SrGe2 (R-3m)

The starting structure is a calculated one from the Alexandria database (agm002152133).

Structure relaxed by r2SCAN in our DFT code. Relaxed separately: PBEsol (our DFT code).

Computing times, on virtual CPUs of a shared AMD EPYC server
Method | k-points | One run
r2SCAN (our DFT code) | 12×12×12 | 50 s on 1 CPU
PBEsol (our DFT code) | 12×12×12 | 32 s on 1 CPU
SCAN (VASP) | 12×12×12 | not given
HSE06 (our DFT code) | 10×10×10 | 44 s on 6 CPUs
HSEsol (our DFT code) | 10×10×10 | 46 s on 6 CPUs
One run is the wall time to compute the 3-atom cell from scratch, at fixed geometry with those k-points, plus any analysis of its bands, orbitals and charges, which differs between methods.

The plasma energy is the unscreened one, from the bands' slopes on the Fermi surface, which was sampled on a fine grid of its own, and not on the k-mesh. It is not the plasmon's energy, which is shifted by transitions between bands. Among metals that have been measured, Drude fits to optical data mostly come within 10% of such values for simple and noble metals. They are up to about 40% lower for transition metals and their compounds, and lower still for strongly correlated ones. The mean over directions is a root mean square. The product ρλ of resistivity and mean free path follows from the Fermi surface alone, which was sampled on a fine grid of its own, and not on the k-mesh. It assumes one mean free path λ for all electrons, and gives neither ρ nor λ by itself. The smaller it is, the less resistivity a thin film's or wire's surfaces add. As a guide to real films it is rough: among metals that have been measured, fits to resistivity against thickness match it for some, and are larger for most, at times tenfold. The mean over directions is a harmonic one, and can be far from the value in any one direction: here the values in the basal plane and along c differ by a factor of up to 1.6.

The crystal is trigonal (R-3m). Its primitive cell in extended XYZ format, in Å:
3
Lattice="-4.0651 0 0 2.0325 -3.5205 0 2.0325 1.1735 5.5718" pbc="T T T"
Ge 0 0 3.323
Ge 0 -2.347 2.249
Sr 0 0 0

Formation energy (eV/atom): r2SCAN gives −0.537, PBEsol gives −0.495
Volume per atom (Å³): r2SCAN gives 26.58, PBEsol gives 25.95
Drude plasma energy (mean over directions), in eV: r2SCAN gives 1.67, PBEsol gives 2.07
Resistivity times mean free path, ρλ (mean over directions), in 10⁻¹⁶ Ω m²: r2SCAN gives 87.8, PBEsol gives 61.4

It has no band gap in r2SCAN, and the states at the Fermi level are mainly Ge p and Sr d. It has none in HSE06 or HSEsol either.

A sample of this composition has been made, with a cell that fits P-3m1 (quoted by Wang et al., 2015).

At 0 K, r2SCAN finds no imaginary vibration in a supercell of 192 atoms.